Crystal record: Pd6S (R-3m)

This crystal was derived from Pd6Te (R-3m) by replacing Te by S.

We optimised the atoms and lattice with plane-wave r2SCAN in VASP, keeping the symmetry. We then ran RPA@r2SCAN (VASP) on the result. For comparison we relaxed it with PBEsol (VASP).

Computing times, on virtual CPUs of a shared Intel Xeon server
Method | k-points | One run
r2SCAN (VASP) | 9×9×9 | not given
PBEsol (VASP) | 9×9×9 | not given
SCAN (GPAW) | 9×9×9 | 17 min on 8 CPUs
mBEEF (VASP) | 9×9×9 | not given
RPA@r2SCAN (VASP) | n/a | not given
One run is the wall time to compute the 7-atom cell from scratch, at fixed geometry with those k-points, plus any analysis of its bands, orbitals and charges, which differs between methods. The RPA's time for a cell covers about twenty starts of its program, on the primitive cell and several k-meshes, which count as one run.

A machine-learned potential finds that this structure, once disturbed, distorts and gains at least 131 meV per atom. The formation energy's elemental references include the S8 molecule. The RPA's numerical error is about 5 meV per atom in a crystal with a clear gap and 15 in one without, or at times three times that, so it doesn't resolve smaller differences. Optical values are for the mean permittivity over polarisations, from direct transitions, broadened by 0.1 eV or more, and lack excitons, local fields and phonons. They have a k-mesh of their own (14×14×14), which can leave them a few per cent off. Free electrons have Gaussian fillings of 0.2 eV here, and an assumed damping of 0.1 eV. In tests on known metals, the reflectance of orange or red light was typically 5 points off, but up to 30 in coloured ones such as copper and gold. In tests on known crystals, the index and extinction at 193 nm were typically 0.1 off, and at times 0.6.

The crystal is trigonal (R-3m). Its primitive cell in extended XYZ format, in Å:
7
Lattice="-4.4065 0 0 2.2033 -3.8162 0 2.2033 1.2721 6.2359" pbc="T T T"
Pd 0 0 2.531
Pd 0 -2.544 3.705
Pd 0 0 5.421
Pd 0 -2.544 0.815
Pd -2.203 -1.272 1.853
Pd 2.203 -1.272 4.382
S 0 0 0

Property | Method and value
Formation energy (eV/atom) | r2SCAN gives 0.037, PBEsol gives 0.025, RPA@r2SCAN gives 0.011
Volume per atom (Å³) | r2SCAN gives 14.98, PBEsol gives 14.49
Reflectance at 589 nm (%) | r2SCAN gives 62.7, PBEsol gives 62.4
Refractive index at 589 nm | r2SCAN gives 2.44, PBEsol gives 2.72
Extinction coefficient at 193 nm | r2SCAN gives 1.74, PBEsol gives 1.78
Bulk modulus (GPa) | PBEsol gives 185

It has no band gap in r2SCAN, and the states at the Fermi level are mainly Pd d.

At 0 K, PBEsol finds it unstable, with imaginary vibration at the zone centre (down to 135i cm⁻¹). In r2SCAN it is unstable against its elements.